Tetragonal TiFeN from first principles

TiFeN was modelled from TiCrN (P4/nmm) by replacing Cr by Fe.

r2SCAN: meta-GGA DFT (our DFT code), gave the structure
HSE06: hybrid DFT (our DFT code), relaxed for itself
PBEsol: plane-wave DFT (our DFT code), relaxed for itself
PBEsol+SOC: plane-wave DFT (VASP), at the r2SCAN geometry

Computing times, on virtual CPUs of a shared Intel Xeon server
Method | k-points | One run
r2SCAN (our DFT code) | 14×14×6 | 2.8 min on 1 CPU
PBEsol (our DFT code) | 14×14×6 | 86 s on 1 CPU
PBEsol+SOC (VASP) | 14×14×6 | not given
SCAN (VASP) | 14×14×6 | not given
rMS-RPBEl (VASP) | 14×14×6 | not given
HSE06 (our DFT code) | 11×11×5 | 60 s on 8 CPUs
RPA@PBEsol (VASP) | n/a | not given
PBEsol+DMFT (w2dynamics) | 18×18×8 | not given
One run is the wall time to compute the 6-atom cell from scratch, at fixed geometry with those k-points, plus any analysis of its bands, orbitals and charges, which differs between methods. The RPA's time for a cell covers about twenty starts of its program, on the primitive cell and several k-meshes, which count as one run. DMFT's k-points and times are for primitive cells, which can have fewer atoms, and one run covers its bands and all the iterations of its loop.

r2SCAN tends to overstate a metal's moments. HSE06 tends to make a metal's bands too wide and its moments too large, so a GGA is often nearer to measurement. The density of states is a broadened average over interpolated bands, and can be 20% or more from the value at the Fermi level itself. The spins were started parallel, and another order may lie lower.

Tetragonal, P4/nmm (No. 129, origin choice 1), with a = 2.990 Å, c = 7.061 Å
N 2c (1/2, 0, 0.360)
Ti 2c (0, 1/2, 0.347)
Fe 2c (1/2, 0, 0.082)

Formation energy (eV/atom): r2SCAN gives −1.209, HSE06 gives −1.173, PBEsol gives −1.198
Spin moment per atom (μB): r2SCAN gives 0.87, HSE06 gives 0.96, PBEsol gives 0.62, PBEsol+SOC gives 0.75
Volume per atom (Å³): r2SCAN gives 10.52, HSE06 gives 10.64, PBEsol gives 10.01
Bulk modulus (GPa): r2SCAN gives 208, HSE06 gives 214, PBEsol gives 212
Density of states at E_F (states/eV per atom): r2SCAN gives 0.44, HSE06 gives 0.24, PBEsol gives 0.64, PBEsol+SOC gives 0.60
Shear modulus (GPa): r2SCAN gives 141, HSE06 gives 135, PBEsol gives 146
Debye temperature from elasticity (K): r2SCAN gives 718, HSE06 gives 704, PBEsol gives 723
Highest phonon at Γ (cm⁻¹): HSE06 gives 600, PBEsol gives 609

It has no band gap in r2SCAN, and the states at the Fermi level are mainly Ti d and Fe d. It has none in HSE06 either. Dynamical mean-field theory (PBEsol+DMFT in w2dynamics; U = 7.2 eV and J = 0.82 eV on Fe d; U = 4.6 eV and J = 0.57 eV on Ti d; a static U of 6 eV on N p) describes the paramagnet at 600 K. Such results depend on U and J, and some true Mott insulators stay metals. The paramagnet is a metal whose quasiparticles are damped, so its mass enhancement is rough. It has a mass enhancement of 4.1 and unscreened d moments of up to 1.6 μB.

At 0 K, PBEsol finds no imaginary vibration at the zone centre. The RPA's numerical error is about 5 meV per atom in a crystal with a clear gap and 15 in one without (40 in a magnetic metal), or at times three times that, so it doesn't resolve smaller differences. Its formation energies count from magnetic elements whose own energies can be 0.1 to 0.2 eV per atom off. In RPA@PBEsol (VASP), at the r2SCAN geometry and so with some strain energy, this crystal's formation energy from the elements is −1.066 eV/atom.